Relaxed structures: TiTaSi2

Films of TiTaSi2 with (010) faces were cut to different thicknesses. Each has the bulk's composition, and bare surfaces. Indices refer to the conventional cell of the ordered crystal (Amm2). On the hexagonal axes of the simpler crystal in which Ti and Ta aren't told apart, (010) is of the type {11-20}. The in-plane lattice was held at the bulk's, and all atoms relaxed.

The (010) surface of TiTaSi2 (P-6m2), 4.4 Å film, relaxed in PBEsol (GPAW):
12
Lattice="5.0349 0 0 0 8.2726 0 0 0 15.9131" pbc="T T F"
Ti 2.759 0 6.666
Si 4.347 2.034 6.677
Ta 2.757 4.136 6.698
Si 4.347 6.239 6.677
Ti 0.111 0 7.957
Si 1.759 2.023 7.957
Ta 0.13 4.136 7.957
Si 1.759 6.25 7.957
Ti 2.759 0 9.247
Si 4.347 2.034 9.236
Ta 2.757 4.136 9.215
Si 4.347 6.239 9.236

The (010) surface of TiTaSi2 (P-6m2), 5.8 Å film, relaxed in PBEsol (GPAW):
16
Lattice="5.0349 0 0 0 8.2726 0 0 0 17.3696" pbc="T T F"
Ti 2.798 0 6.473
Ta 2.85 4.136 6.675
Si 4.226 1.969 7.059
Si 4.226 6.303 7.059
Si 1.703 2.018 7.484
Si 1.703 6.255 7.484
Ta 0.264 4.136 7.969
Ti 0.326 0 8.165
Ti 2.844 0 9.205
Ta 2.782 4.136 9.401
Si 4.22 2.018 9.886
Si 4.22 6.255 9.886
Si 1.708 1.969 10.31
Si 1.708 6.303 10.31
Ta 0.333 4.136 10.695
Ti 0.28 0 10.896

The (010) surface of TiTaSi2 (P-6m2), 7.3 Å film, relaxed in PBEsol (GPAW):
20
Lattice="5.0349 0 0 0 8.2726 0 0 0 18.8261" pbc="T T F"
Ti 2.774 0 6.594
Ta 2.814 4.136 6.634
Si 4.318 2.025 6.688
Si 4.318 6.248 6.688
Si 1.809 2.039 7.827
Si 1.809 6.233 7.827
Ta 0.164 4.136 7.915
Ti 0.151 0 7.972
Ti 2.648 0 9.413
Si 4.338 2.053 9.413
Ta 2.636 4.136 9.413
Si 4.338 6.22 9.413
Ti 0.151 0 10.854
Ta 0.164 4.136 10.911
Si 1.809 2.039 10.999
Si 1.809 6.233 10.999
Si 4.318 2.025 12.138
Si 4.318 6.248 12.138
Ti 2.774 0 12.232
Ta 2.814 4.136 12.192

The (010) surface of TiTaSi2 (P-6m2), 8.7 Å film, relaxed in PBEsol (GPAW):
24
Lattice="5.0349 0 0 0 8.2726 0 0 0 20.2827" pbc="T T F"
Ti 2.777 0 6.571
Ta 2.813 4.136 6.672
Si 4.306 2.008 6.788
Si 4.306 6.264 6.788
Si 1.75 2.029 7.738
Si 1.75 6.244 7.738
Ta 0.177 4.136 7.933
Ti 0.175 0 8.038
Ti 2.707 0 9.346
Ta 2.68 4.136 9.384
Si 4.369 2.038 9.579
Si 4.369 6.235 9.579
Si 1.851 2.038 10.703
Si 1.851 6.235 10.703
Ti 0.189 0 10.937
Ta 0.163 4.136 10.899
Ti 2.693 0 12.245
Ta 2.695 4.136 12.35
Si 4.267 2.029 12.545
Si 4.267 6.244 12.545
Si 1.788 2.008 13.495
Si 1.788 6.264 13.495
Ta 0.295 4.136 13.61
Ti 0.259 0 13.712
